Relaxed structures: YbCuSb

In YbCuSb, one Cu atom in 8 was replaced by Zn, Pd or Ag. All runs used one cell of 24 atoms, in which the atoms and the lattice relaxed.

Zn substituting for Cu in YbCuSb (P63/mmc), 1 in 8, relaxed in r2SCAN:
{"group": "Fmm2", "cell": {"a": 8.867, "b": 15.817, "c": 15.353}, "sites": [["Cu", "4a", 0, 0, 0.7927], ["Cu", "8b", 0.25, 0.25, 0.2084], ["Cu", "8c", 0, 0.2491, 0.9583], ["Cu", "8d", 0.2483, 0, 0.0411], ["Sb", "4a", 0, 0, 0.4613], ["Sb", "4a", 0, 0, 0.9582], ["Sb", "8b", 0.25, 0.25, 0.0418], ["Sb", "8c", 0, 0.2486, 0.2916], ["Sb", "8d", 0.2456, 0, 0.7069], ["Yb", "8c", 0, 0.126, 0.1239], ["Yb", "8c", 0, 0.1272, 0.6253], ["Yb", "16e", 0.248, 0.1263, 0.8754], ["Zn", "4a", 0, 0, 0.2917]]}

Zn substituting for Cu in YbCuSb (P63/mmc), 1 in 8, relaxed in PBEsol:
{"group": "Fmm2", "cell": {"a": 8.857, "b": 15.061, "c": 15.342}, "sites": [["Cu", "4a", 0, 0, 0.7072], ["Cu", "8b", 0.25, 0.25, 0.2916], ["Cu", "8c", 0, 0.2491, 0.5417], ["Cu", "8d", 0.2483, 0, 0.4589], ["Sb", "4a", 0, 0, 0.0384], ["Sb", "4a", 0, 0, 0.5419], ["Sb", "8b", 0.25, 0.25, 0.4582], ["Sb", "8c", 0, 0.2479, 0.2085], ["Sb", "8d", 0.2449, 0, 0.7932], ["Yb", "8c", 0, 0.1255, 0.3761], ["Yb", "8c", 0, 0.1272, 0.8748], ["Yb", "16e", 0.248, 0.1261, 0.6246], ["Zn", "4a", 0, 0, 0.2082]]}

Pd substituting for Cu in YbCuSb (P63/mmc), 1 in 8, relaxed in r2SCAN:
{"group": "Fmm2", "cell": {"a": 8.872, "b": 15.84, "c": 15.367}, "sites": [["Cu", "4a", 0, 0, 0.0423], ["Cu", "8b", 0.25, 0.25, 0.4582], ["Cu", "8c", 0, 0.2463, 0.2084], ["Cu", "8d", 0.249, 0, 0.2914], ["Pd", "4a", 0, 0, 0.5417], ["Sb", "4a", 0, 0, 0.2084], ["Sb", "4a", 0, 0, 0.7127], ["Sb", "8b", 0.25, 0.25, 0.2913], ["Sb", "8c", 0, 0.2468, 0.042], ["Sb", "8d", 0.2436, 0, 0.9561], ["Yb", "8c", 0, 0.1231, 0.3781], ["Yb", "8c", 0, 0.1258, 0.8744], ["Yb", "16e", 0.2444, 0.1229, 0.6238]]}

Pd substituting for Cu in YbCuSb (P63/mmc), 1 in 8, relaxed in PBEsol:
{"group": "Fmm2", "cell": {"a": 8.84, "b": 15.187, "c": 15.311}, "sites": [["Cu", "4a", 0, 0, 0.7077], ["Cu", "8b", 0.25, 0.25, 0.2917], ["Cu", "8c", 0, 0.2424, 0.5416], ["Cu", "8d", 0.249, 0, 0.4586], ["Pd", "4a", 0, 0, 0.2082], ["Sb", "4a", 0, 0, 0.0374], ["Sb", "4a", 0, 0, 0.5416], ["Sb", "8b", 0.25, 0.25, 0.4587], ["Sb", "8c", 0, 0.2461, 0.708], ["Sb", "8d", 0.2438, 0, 0.7938], ["Yb", "8c", 0, 0.1235, 0.3722], ["Yb", "8c", 0, 0.1261, 0.8759], ["Yb", "16e", 0.2445, 0.1234, 0.126]]}

Ag substituting for Cu in YbCuSb (P63/mmc), 1 in 8, relaxed in r2SCAN:
{"group": "Fmm2", "cell": {"a": 8.924, "b": 15.741, "c": 15.458}, "sites": [["Ag", "4a", 0, 0, 0.2917], ["Cu", "4a", 0, 0, 0.7932], ["Cu", "8b", 0.25, 0.25, 0.2084], ["Cu", "8c", 0, 0.2498, 0.9582], ["Cu", "8d", 0.2477, 0, 0.0409], ["Sb", "4a", 0, 0, 0.465], ["Sb", "4a", 0, 0, 0.9583], ["Sb", "8b", 0.25, 0.25, 0.0415], ["Sb", "8c", 0, 0.2479, 0.2918], ["Sb", "8d", 0.24, 0, 0.7051], ["Yb", "8c", 0, 0.1249, 0.1237], ["Yb", "8c", 0, 0.1276, 0.6251], ["Yb", "16e", 0.2479, 0.1251, 0.8756]]}

Ag substituting for Cu in YbCuSb (P63/mmc), 1 in 8, relaxed in PBEsol:
{"group": "Fmm2", "cell": {"a": 8.89, "b": 15.092, "c": 15.399}, "sites": [["Ag", "4a", 0, 0, 0.9583], ["Cu", "4a", 0, 0, 0.4568], ["Cu", "8b", 0.25, 0.25, 0.0416], ["Cu", "8c", 0, 0.2482, 0.7918], ["Cu", "8d", 0.2478, 0, 0.2091], ["Sb", "4a", 0, 0, 0.2917], ["Sb", "4a", 0, 0, 0.7853], ["Sb", "8b", 0.25, 0.25, 0.2085], ["Sb", "8c", 0, 0.2479, 0.9582], ["Sb", "8d", 0.2405, 0, 0.5448], ["Yb", "8c", 0, 0.125, 0.1264], ["Yb", "8c", 0, 0.1276, 0.6247], ["Yb", "16e", 0.2474, 0.1252, 0.3745]]}
